Relaxed structures: KLaTi2O6

In KLaTi2O6, every La atom was replaced by Sc, Y or Bi. Each began in the structure of KLaTi2O6, and the atoms and the lattice relaxed within its symmetry.

KYTi2O6 (Cm), held on the lattice of KLaTi2O6, relaxed in PBE (VASP):
{"group": "Cm", "cell": {"a": 5.606, "b": 5.586, "c": 7.86, "beta": 90.01}, "sites": [["K", "2a", 0.4975, 0.5, 0.9972], ["O", "2a", 0.0065, 0.5, 0.9969], ["O", "2a", 0.0388, 0.5, 0.497], ["O", "4b", 0.2745, 0.2538, 0.7192], ["O", "4b", 0.2747, 0.2539, 0.2748], ["Ti", "2a", 0.4873, 0, 0.2446], ["Ti", "2a", 0.4873, 0, 0.7501], ["Y", "2a", 0.442, 0.5, 0.4973]]}
